Relaxed structures: MgZn7O8

One point defect at a time was put into MgZn7O8: O vacancy (site 1 of 4); O vacancy (site 2 of 4); O interstitial. The perfect cell has 48 atoms. Its lattice was held, and the atoms relaxed.

MgZn7O8 (C2/m), relaxed in HSE06:
{"group": "C2/m", "cell": {"a": 10.002, "b": 3.018, "c": 10.449, "beta": 100.03}, "sites": [["Mg", "2d", 0, 0.5, 0.5], ["O", "4i", 0.1223, 0, 0.4389], ["O", "4i", 0.1245, 0.5, 0.6855], ["O", "4i", 0.125, 0, 0.9373], ["O", "4i", 0.1251, 0.5, 0.188], ["Zn", "2b", 0, 0.5, 0], ["Zn", "4i", 0.0007, 0, 0.7498], ["Zn", "4i", 0.2485, 0.5, 0.3757], ["Zn", "4i", 0.2494, 0.5, 0.8739]]}

MgZn7O8 (C2/m), relaxed in r2SCAN+rVV10:
{"group": "C2/m", "cell": {"a": 9.959, "b": 3.005, "c": 10.404, "beta": 100.03}, "sites": [["Mg", "2d", 0, 0.5, 0.5], ["O", "4i", 0.1223, 0, 0.4389], ["O", "4i", 0.1247, 0.5, 0.6856], ["O", "4i", 0.1249, 0.5, 0.1878], ["O", "4i", 0.1251, 0, 0.9374], ["Zn", "2b", 0, 0.5, 0], ["Zn", "4i", 0.0009, 0, 0.7501], ["Zn", "4i", 0.2482, 0.5, 0.3755], ["Zn", "4i", 0.2495, 0.5, 0.8739]]}

A neutral O vacancy (site 1 of 4) in MgZn7O8 (C2/m), 48-atom cell, relaxed in HSE06:
47
Lattice="5.0008 -4.5263 -0.0003 5.0008 4.5263 -0.0003 -1.8191 0 10.2889" pbc="T T T"
O 3.628 -1.507 0.664
O 8.633 0 0.66
O 3.628 1.507 0.664
Zn 7.273 -1.507 1.299
Zn 2.266 0 1.284
Zn 7.273 1.507 1.299
O 5.908 -3.02 1.944
O 5.921 0 1.946
O 5.908 3.02 1.944
Zn 4.543 -1.497 2.56
Zn 9.536 0 2.581
Zn 4.543 1.497 2.56
O 3.171 0 3.248
O 3.185 -3.029 3.272
O 3.185 3.029 3.272
Zn 1.812 -1.51 3.861
Zn 6.828 0 3.91
Zn 1.812 1.51 3.861
O 5.424 -1.495 4.497
O 0.386 0 4.541
O 5.424 1.495 4.497
Mg 4.167 -2.943 5.131
Mg 4.083 0 5.149
Mg 4.167 2.943 5.131
O 2.745 -1.522 5.765
O 2.745 1.522 5.765
Zn 6.511 -1.355 6.377
Zn 1.364 0 6.436
Zn 6.511 1.355 6.377
O 4.969 -3.021 7.038
O 4.969 3.021 7.038
O 4.948 0 7.069
Zn 3.643 -1.512 7.716
Zn 8.619 0 7.662
Zn 3.643 1.512 7.716
O 2.249 -3.004 8.379
O 2.253 0 8.356
O 2.249 3.004 8.379
Zn 0.886 -1.511 8.968
Zn 5.89 0 8.998
Zn 0.886 1.511 8.968
O -0.471 0 9.625
O 4.535 -1.509 9.655
O 4.535 1.509 9.655
Zn 3.174 -3.02 10.287
Zn 3.169 0 10.284
Zn 3.174 3.02 10.287

A neutral O vacancy (site 1 of 4) in MgZn7O8 (C2/m), 48-atom cell, relaxed in PBEsol:
47
Lattice="4.9916 -4.5208 -0.0002 4.9916 4.5208 -0.0002 -1.8155 0 10.2708" pbc="T T T"
O 3.619 -1.506 0.661
O 8.616 0 0.655
O 3.619 1.506 0.661
Zn 7.259 -1.505 1.299
Zn 2.26 0 1.278
Zn 7.259 1.505 1.299
O 5.893 -3.017 1.94
O 5.91 0 1.946
O 5.893 3.017 1.94
Zn 4.532 -1.494 2.55
Zn 9.517 0 2.569
Zn 4.532 1.494 2.55
O 3.16 0 3.239
O 3.175 -3.028 3.265
O 3.175 3.028 3.265
Zn 1.801 -1.507 3.852
Zn 6.816 0 3.911
Zn 1.801 1.507 3.852
O 5.418 -1.491 4.488
O 0.387 0 4.533
O 5.418 1.491 4.488
Mg 4.161 -2.942 5.125
Mg 4.074 0 5.142
Mg 4.161 2.942 5.125
O 2.731 -1.526 5.759
O 2.731 1.526 5.759
Zn 6.533 -1.322 6.354
Zn 1.365 0 6.43
Zn 6.533 1.322 6.354
O 4.955 -3.023 7.033
O 4.955 3.023 7.033
O 4.942 0 7.061
Zn 3.64 -1.511 7.709
Zn 8.602 0 7.65
Zn 3.64 1.511 7.709
O 2.254 0 8.342
O 2.241 -3 8.361
O 2.241 3 8.361
Zn 0.883 -1.509 8.947
Zn 0.883 1.509 8.947
Zn 5.877 0 8.983
O 4.525 -1.508 9.643
O -0.473 0 9.608
O 4.525 1.508 9.643
Zn 3.168 -3.016 10.269
Zn 3.163 0 10.268
Zn 3.168 3.016 10.269

A neutral O vacancy (site 1 of 4) in MgZn7O8 (C2/m), 48-atom cell, relaxed in r2SCAN:
47
Lattice="4.9941 -4.5208 -0.0005 4.9941 4.5208 -0.0005 -1.817 0 10.2749" pbc="T T T"
O 3.622 -1.506 0.662
O 8.62 0 0.658
O 3.622 1.506 0.662
Zn 7.262 -1.505 1.298
Zn 2.262 0 1.28
Zn 7.262 1.505 1.298
O 5.898 -3.017 1.942
O 5.913 0 1.945
O 5.898 3.017 1.942
Zn 4.535 -1.494 2.554
Zn 9.522 0 2.574
Zn 4.535 1.494 2.554
O 3.164 0 3.243
O 3.179 -3.026 3.269
O 3.179 3.026 3.269
Zn 1.806 -1.507 3.855
Zn 6.821 0 3.911
Zn 1.806 1.507 3.855
O 5.417 -1.492 4.491
O 0.384 0 4.537
O 5.417 1.492 4.491
Mg 4.165 -2.938 5.127
Mg 4.076 0 5.144
Mg 4.165 2.938 5.127
O 2.737 -1.524 5.759
O 2.737 1.524 5.759
Zn 6.532 -1.324 6.357
Zn 1.362 0 6.431
Zn 6.532 1.324 6.357
O 4.956 -3.022 7.032
O 4.956 3.022 7.032
O 4.941 0 7.061
Zn 3.64 -1.51 7.708
Zn 8.605 0 7.651
Zn 3.64 1.51 7.708
O 2.251 0 8.345
O 2.242 -3 8.366
O 2.242 3 8.366
Zn 0.883 -1.51 8.951
Zn 5.878 0 8.986
Zn 0.883 1.51 8.951
O 4.526 -1.507 9.644
O -0.473 0 9.613
O 4.526 1.507 9.644
Zn 3.168 -3.016 10.273
Zn 3.162 0 10.271
Zn 3.168 3.016 10.273

A neutral O vacancy (site 1 of 4) in MgZn7O8 (C2/m), 48-atom cell, relaxed in r2SCAN+rVV10:
47
Lattice="4.9793 -4.5074 -0.0004 4.9793 4.5074 -0.0004 -1.8114 0 10.2451" pbc="T T T"
O 3.611 -1.501 0.658
O 8.595 0 0.655
O 3.611 1.501 0.658
Zn 7.241 -1.501 1.296
Zn 2.255 0 1.275
Zn 7.241 1.501 1.296
O 5.88 -3.008 1.934
O 5.895 0 1.942
O 5.88 3.008 1.934
Zn 4.522 -1.489 2.547
Zn 4.522 1.489 2.547
Zn 9.493 0 2.565
O 3.154 0 3.233
O 3.169 -3.016 3.257
O 3.169 3.016 3.257
Zn 1.798 -1.502 3.844
Zn 1.798 1.502 3.844
Zn 6.804 0 3.909
O 5.401 -1.488 4.478
O 0.383 0 4.521
O 5.401 1.488 4.478
Mg 4.147 -2.933 5.113
Mg 4.064 0 5.128
Mg 4.147 2.933 5.113
O 2.73 -1.518 5.743
O 2.73 1.518 5.743
Zn 6.505 -1.328 6.342
Zn 6.505 1.328 6.342
Zn 1.36 0 6.413
O 4.949 -3.009 7.01
O 4.931 0 7.039
O 4.949 3.009 7.01
Zn 8.576 0 7.62
Zn 3.63 -1.506 7.687
Zn 3.63 1.506 7.687
O 2.238 -2.991 8.341
O 2.248 0 8.322
O 2.238 2.991 8.341
Zn 0.881 -1.504 8.927
Zn 0.881 1.504 8.927
Zn 5.863 0 8.962
O 4.515 -1.502 9.617
O -0.472 0 9.581
O 4.515 1.502 9.617
Zn 3.16 -3.008 10.242
Zn 3.155 0 10.243
Zn 3.16 3.008 10.242

A neutral O vacancy (site 2 of 4) in MgZn7O8 (C2/m), 48-atom cell, relaxed in HSE06:
47
Lattice="5.0008 -4.5263 -0.0003 5.0008 4.5263 -0.0003 -1.8191 0 10.2889" pbc="T T T"
Zn 5.016 -3.029 0.007
Zn 5.016 3.029 0.007
O 3.635 -1.518 0.62
O 8.632 0 0.636
O 3.635 1.518 0.62
Zn 7.27 -1.51 1.287
Zn 7.27 1.51 1.287
Zn 2.356 0 1.469
O 5.881 -2.996 1.941
O 5.91 0 1.923
O 5.881 2.996 1.941
Zn 4.491 -1.46 2.584
Zn 9.533 0 2.559
Zn 4.491 1.46 2.584
O 3.175 -3.02 3.23
O 3.175 3.02 3.23
Zn 1.82 -1.48 3.835
Zn 1.82 1.48 3.835
Zn 6.798 0 3.859
O 5.412 -1.497 4.508
O 0.422 0 4.511
O 5.412 1.497 4.508
Mg 4.091 -3.016 5.134
Mg 4.091 3.016 5.134
Mg 4.137 0 5.23
O 2.761 -1.491 5.733
O 2.761 1.491 5.733
O 7.754 0 5.767
Zn 6.393 -1.518 6.426
Zn 1.374 0 6.42
Zn 6.393 1.518 6.426
O 5 -3.012 7.042
O 5 3.012 7.042
O 5.005 0 7.069
Zn 3.646 -1.517 7.731
Zn -1.351 0 7.722
Zn 3.646 1.517 7.731
O 2.277 -3.013 8.338
O 2.276 0 8.333
O 2.277 3.013 8.338
Zn 0.9 -1.497 9.005
Zn 5.915 0 8.994
Zn 0.9 1.497 9.005
O 4.545 -1.506 9.639
O 4.545 1.506 9.639
O -0.454 0 9.653
Zn 3.178 0 10.28

A neutral O vacancy (site 2 of 4) in MgZn7O8 (C2/m), 48-atom cell, relaxed in PBEsol:
47
Lattice="4.9916 -4.5208 -0.0002 4.9916 4.5208 -0.0002 -1.8155 0 10.2708" pbc="T T T"
Zn 5.018 -3.035 0.003
Zn 5.018 3.035 0.003
O 3.624 -1.51 0.625
O 8.616 0 0.628
O 3.624 1.51 0.625
Zn 7.26 -1.511 1.278
Zn 7.26 1.511 1.278
Zn 2.429 0 1.62
O 5.874 -2.999 1.934
O 5.896 0 1.918
O 5.874 2.999 1.934
Zn 9.516 0 2.543
Zn 4.497 -1.471 2.571
Zn 4.497 1.471 2.571
O 3.167 -3.019 3.214
O 3.167 3.019 3.214
Zn 1.811 -1.48 3.831
Zn 6.783 0 3.846
Zn 1.811 1.48 3.831
O 5.4 -1.493 4.485
O 0.419 0 4.5
O 5.4 1.493 4.485
Mg 4.08 -3.013 5.122
Mg 4.08 3.013 5.122
Mg 4.126 0 5.214
O 2.747 -1.487 5.709
O 2.747 1.487 5.709
O 7.73 0 5.76
Zn 6.38 -1.518 6.42
Zn 1.369 0 6.414
Zn 6.38 1.518 6.42
O 4.99 -3 7.023
O 4.99 3 7.023
O 4.994 0 7.06
Zn 3.639 -1.517 7.723
Zn -1.353 0 7.707
Zn 3.639 1.517 7.723
O 2.264 -2.998 8.326
O 2.275 0 8.311
O 2.264 2.998 8.326
Zn 0.893 -1.487 8.998
Zn 5.904 0 8.976
Zn 0.893 1.487 8.998
O 4.533 -1.503 9.628
O -0.47 0 9.59
O 4.533 1.503 9.628
Zn 3.167 0 10.26

A neutral O vacancy (site 2 of 4) in MgZn7O8 (C2/m), 48-atom cell, relaxed in r2SCAN:
47
Lattice="4.9941 -4.5208 -0.0005 4.9941 4.5208 -0.0005 -1.817 0 10.2749" pbc="T T T"
Zn 5.021 -3.035 0.004
Zn 5.021 3.035 0.004
O 3.629 -1.512 0.626
O 8.621 0 0.631
O 3.629 1.512 0.626
Zn 7.263 -1.511 1.278
Zn 7.263 1.511 1.278
Zn 2.428 0 1.614
O 5.878 -2.998 1.934
O 5.902 0 1.919
O 5.878 2.998 1.934
Zn 9.521 0 2.547
Zn 4.502 -1.473 2.573
Zn 4.502 1.473 2.573
O 3.17 -3.018 3.221
O 3.17 3.018 3.221
Zn 1.815 -1.479 3.833
Zn 6.788 0 3.848
Zn 1.815 1.479 3.833
O 5.399 -1.493 4.49
O 0.416 0 4.502
O 5.399 1.493 4.49
Mg 4.081 -3.013 5.124
Mg 4.081 3.013 5.124
Mg 4.127 0 5.218
O 2.751 -1.487 5.714
O 2.751 1.487 5.714
O 7.736 0 5.759
Zn 6.379 -1.518 6.421
Zn 1.366 0 6.415
Zn 6.379 1.518 6.421
O 4.99 -3.002 7.022
O 4.99 3.002 7.022
O 4.994 0 7.058
Zn 3.638 -1.517 7.723
Zn -1.355 0 7.706
Zn 3.638 1.517 7.723
O 2.264 -3 8.328
O 2.273 0 8.316
O 2.264 3 8.328
Zn 0.893 -1.487 9.003
Zn 5.906 0 8.979
Zn 0.893 1.487 9.003
O 4.536 -1.503 9.628
O -0.471 0 9.594
O 4.536 1.503 9.628
Zn 3.169 0 10.264

A neutral O vacancy (site 2 of 4) in MgZn7O8 (C2/m), 48-atom cell, relaxed in r2SCAN+rVV10:
47
Lattice="4.9793 -4.5074 -0.0004 4.9793 4.5074 -0.0004 -1.8114 0 10.2451" pbc="T T T"
Zn 4.998 -3.019 0.008
Zn 4.998 3.019 0.008
O 3.618 -1.51 0.621
O 8.592 0 0.63
O 3.618 1.51 0.621
Zn 7.237 -1.504 1.278
Zn 7.237 1.504 1.278
Zn 2.373 0 1.521
O 5.855 -2.984 1.932
O 5.882 0 1.913
O 5.855 2.984 1.932
Zn 9.49 0 2.541
Zn 4.467 -1.448 2.574
Zn 4.467 1.448 2.574
O 3.16 -3.009 3.213
O 3.16 3.009 3.213
Zn 1.819 -1.463 3.811
Zn 6.767 0 3.839
Zn 1.819 1.463 3.811
O 5.388 -1.492 4.482
O 0.418 0 4.491
O 5.388 1.492 4.482
Mg 4.074 -3.004 5.11
Mg 4.074 3.004 5.11
Mg 4.116 0 5.2
O 2.747 -1.485 5.704
O 7.72 0 5.743
O 2.747 1.485 5.704
Zn 6.366 -1.512 6.398
Zn 1.367 0 6.395
Zn 6.366 1.512 6.398
O 4.978 -2.997 7.011
O 4.984 0 7.038
O 4.978 2.997 7.011
Zn 3.63 -1.511 7.698
Zn -1.345 0 7.692
Zn 3.63 1.511 7.698
O 2.266 -2.997 8.306
O 2.268 0 8.296
O 2.266 2.997 8.306
Zn 0.894 -1.489 8.971
Zn 5.89 0 8.954
Zn 0.894 1.489 8.971
O 4.524 -1.499 9.599
O -0.453 0 9.608
O 4.524 1.499 9.599
Zn 3.162 0 10.234

A neutral O interstitial in MgZn7O8 (C2/m), 48-atom cell, relaxed in HSE06:
49
Lattice="5.0008 -4.5263 -0.0003 5.0008 4.5263 -0.0003 -1.8191 0 10.2889" pbc="T T T"
Zn 5.012 -3.018 0.032
O 3.978 1.509 0.028
O 3.637 -1.481 0.646
O 8.638 -0.028 0.645
O 3.288 1.509 1.246
Zn 7.27 1.509 1.265
Zn 7.18 -1.393 1.378
Zn 2.179 -0.116 1.378
O 5.866 0.031 1.923
O 5.866 2.987 1.923
O 5.78 -3.018 1.998
Zn 4.487 -1.503 2.597
Zn 9.488 -0.005 2.597
Zn 4.588 1.509 2.73
O 3.124 -3.018 3.23
O 3.146 -0.054 3.333
O 3.146 3.072 3.333
Zn 1.798 -1.514 3.906
Zn 6.799 0.005 3.906
Zn 1.792 1.509 3.865
O 5.413 -1.503 4.527
O 0.413 -0.006 4.528
O 5.415 1.509 4.548
Mg 4.086 -3.018 5.124
Mg 4.077 -0.013 5.178
Mg 4.077 3.03 5.178
O 2.76 -1.542 5.774
O 7.761 0.033 5.773
O 2.757 1.509 5.773
Zn 6.397 -1.494 6.385
Zn 1.396 -0.015 6.386
Zn 6.389 1.509 6.456
O 4.996 -3.018 7.02
O 5.013 -0.001 7.043
O 5.013 3.019 7.043
Zn 3.651 -1.514 7.677
Zn -1.35 0.005 7.677
Zn 3.66 1.509 7.714
O 2.307 -0.056 8.247
O 2.307 3.073 8.247
O 2.335 -3.018 8.371
Zn 0.857 1.509 8.826
Zn 0.956 -1.504 8.969
Zn 5.957 -0.005 8.969
O 4.673 1.509 9.584
O 4.589 -1.536 9.654
O -0.412 0.028 9.654
Zn 3.279 -0.114 10.21
Zn 3.279 3.131 10.21

A neutral O interstitial in MgZn7O8 (C2/m), 48-atom cell, relaxed in PBEsol:
49
Lattice="4.9916 -4.5208 -0.0002 4.9916 4.5208 -0.0002 -1.8155 0 10.2708" pbc="T T T"
Zn 5.005 -3.014 0.035
O 3.978 1.507 0.014
O 3.63 -1.477 0.642
O 8.621 -0.03 0.642
O 3.271 1.507 1.253
Zn 7.257 1.507 1.262
Zn 7.164 -1.385 1.378
Zn 2.172 -0.121 1.378
O 5.846 0.034 1.918
O 5.846 2.98 1.918
O 5.759 -3.014 1.997
Zn 4.474 -1.498 2.587
Zn 9.465 -0.009 2.587
Zn 4.577 1.507 2.725
O 3.108 -3.014 3.216
O 3.133 -0.057 3.326
O 3.133 3.071 3.326
Zn 1.786 -1.513 3.898
Zn 6.777 0.007 3.898
Zn 1.784 1.507 3.853
O 5.404 -1.501 4.516
O 0.413 -0.006 4.516
O 5.404 1.507 4.541
Mg 4.076 -3.014 5.109
Mg 4.069 -0.012 5.173
Mg 4.069 3.026 5.173
O 2.752 -1.542 5.766
O 7.744 0.035 5.766
O 2.749 1.507 5.764
Zn 6.39 -1.492 6.371
Zn 1.398 -0.015 6.371
Zn 6.385 1.507 6.454
O 4.989 -3.014 7.006
O 5.009 0 7.038
O 5.009 3.014 7.038
Zn 3.651 -1.513 7.67
Zn -1.341 0.006 7.67
Zn 3.655 1.507 7.709
O 2.309 -0.056 8.229
O 2.309 3.07 8.229
O 2.341 -3.014 8.364
Zn 0.858 1.507 8.804
Zn 0.958 -1.499 8.955
Zn 5.95 -0.008 8.954
O 4.587 -1.537 9.639
O -0.404 0.03 9.64
O 4.672 1.507 9.568
Zn 3.277 -0.117 10.191
Zn 3.277 3.131 10.191

A neutral O interstitial in MgZn7O8 (C2/m), 48-atom cell, relaxed in r2SCAN:
49
Lattice="4.9941 -4.5208 -0.0005 4.9941 4.5208 -0.0005 -1.817 0 10.2749" pbc="T T T"
Zn 5.006 -3.014 0.033
O 3.98 1.507 0.015
O 3.632 -1.478 0.644
O 8.626 -0.029 0.643
O 3.275 1.507 1.254
Zn 7.26 1.507 1.262
Zn 7.169 -1.389 1.376
Zn 2.175 -0.118 1.376
O 5.854 0.032 1.919
O 5.854 2.982 1.919
O 5.767 -3.014 1.996
Zn 4.478 -1.499 2.591
Zn 9.472 -0.007 2.591
Zn 4.582 1.507 2.725
O 3.116 -3.014 3.223
O 3.138 -0.056 3.329
O 3.138 3.07 3.329
Zn 1.791 -1.513 3.9
Zn 6.785 0.006 3.899
Zn 1.788 1.507 3.857
O 5.405 -1.501 4.52
O 0.411 -0.006 4.52
O 5.406 1.507 4.542
Mg 4.079 -3.014 5.115
Mg 4.071 -0.012 5.172
Mg 4.071 3.026 5.172
O 2.756 -1.54 5.767
O 7.75 0.033 5.766
O 2.753 1.507 5.765
Zn 6.39 -1.492 6.375
Zn 1.395 -0.015 6.376
Zn 6.383 1.507 6.451
O 4.99 -3.014 7.009
O 5.008 -0.001 7.036
O 5.008 3.015 7.036
Zn 3.649 -1.513 7.669
Zn -1.345 0.006 7.67
Zn 3.655 1.507 7.707
O 2.306 -0.057 8.234
O 2.306 3.07 8.234
O 2.336 -3.014 8.362
Zn 0.856 1.507 8.812
Zn 0.957 -1.501 8.957
Zn 5.951 -0.006 8.957
O 4.585 -1.536 9.641
O -0.409 0.029 9.642
O 4.67 1.507 9.57
Zn 3.275 -0.115 10.197
Zn 3.275 3.129 10.197

A neutral O interstitial in MgZn7O8 (C2/m), 48-atom cell, relaxed in r2SCAN+rVV10:
49
Lattice="4.9793 -4.5074 -0.0004 4.9793 4.5074 -0.0004 -1.8114 0 10.2451" pbc="T T T"
Zn 4.992 -3.005 0.033
O 3.969 1.502 0.015
O 3.621 -1.473 0.642
O 8.6 -0.029 0.641
O 3.263 1.502 1.251
Zn 7.239 1.502 1.259
Zn 7.146 -1.385 1.371
Zn 2.167 -0.118 1.371
O 5.835 0.033 1.915
O 5.835 2.972 1.915
O 5.75 -3.005 1.988
Zn 4.464 -1.493 2.583
Zn 9.443 -0.009 2.583
Zn 4.566 1.502 2.718
O 3.105 -3.005 3.213
O 3.128 -0.054 3.32
O 3.128 3.059 3.32
Zn 1.782 1.502 3.844
Zn 1.784 -1.509 3.888
Zn 6.763 0.006 3.888
O 5.388 -1.497 4.505
O 0.409 -0.006 4.505
O 5.39 1.502 4.533
Mg 4.066 -3.005 5.098
Mg 4.059 -0.012 5.158
Mg 4.059 3.017 5.158
O 7.727 0.033 5.75
O 2.745 1.502 5.749
O 2.748 -1.536 5.75
Zn 6.371 -1.488 6.356
Zn 1.392 -0.014 6.356
Zn 6.365 1.502 6.434
O 4.977 -3.005 6.985
O 4.994 -0.001 7.017
O 4.994 3.006 7.017
Zn 3.641 -1.509 7.648
Zn -1.339 0.006 7.648
Zn 3.645 1.502 7.687
O 2.301 -0.056 8.211
O 2.301 3.06 8.211
O 2.33 -3.005 8.339
Zn 0.856 1.502 8.785
Zn 0.955 -1.495 8.932
Zn 5.935 -0.008 8.932
O 4.657 1.502 9.544
O 4.574 -1.532 9.613
O -0.405 0.03 9.613
Zn 3.267 -0.115 10.167
Zn 3.267 3.12 10.167
